Orthorhombic HfNbPt14 from first principles

This crystal was built from TiPt7 (I4/mmm) by replacing Ti by Hf, then replacing 50% of the Hf by Nb in an ordered pattern.

Structure relaxed by r2SCAN in the program VASP. Relaxed separately: PBEsol (VASP) and the machine-learned potential PET-MAD-S 1.6.

Computing times, on virtual CPUs of a shared Intel Xeon server
Method | k-points | One run
r2SCAN (VASP) | 6×6×6 | not given
r2SCAN (GPAW) | 6×6×6 | 18 min on 8 CPUs
PBEsol (VASP) | 6×6×6 | not given
PET-MAD-S 1.6 | n/a | under 1 s on 1 CPU
One run is the wall time to compute the 16-atom cell from scratch, at fixed geometry with those k-points, plus any analysis of its bands, orbitals and charges, which differs between methods.

The density of states is a broadened average over interpolated bands, and can be 20% or more from the value at the Fermi level itself.

The crystal is orthorhombic (Cmmm). Its primitive cell in extended XYZ format, in Å:
16
Lattice="-3.9633 3.9633 0 -3.9656 -3.9656 0 -1.9828 -1.9828 7.9632" pbc="T T T"
Nb 0 0 0
Hf -3.964 -0.001 0
Pt -1.983 -1.983 0
Pt -1.982 1.982 0
Pt -3.966 -3.966 4.068
Pt -3.964 -0.001 4.034
Pt -5.947 -1.984 3.929
Pt -1.983 -1.983 3.895
Pt -3.962 1.996 1.942
Pt -3.967 -1.998 1.942
Pt -5.945 0.013 6.021
Pt -5.95 -3.981 6.021
Pt -5.961 -0.004 1.942
Pt -1.968 0.001 1.942
Pt -7.944 -1.987 6.021
Pt -3.951 -1.981 6.021

Property | r2SCAN | PBEsol | PET-MAD-S 1.6
Formation energy (eV/atom) | −0.498 | −0.469 | −0.516
Volume per atom (Å³) | 15.64 | 15.32 | 15.61
Bulk modulus (GPa) | n/a | n/a | 219
Density of states within 0.4 eV of E_F (states/eV per atom) | 0.83 | 0.87 | n/a

It has no band gap in r2SCAN, and the states at the Fermi level are mainly Pt d.

At 0 K, PET-MAD-S 1.6 finds no imaginary vibration in a supercell of 64 atoms.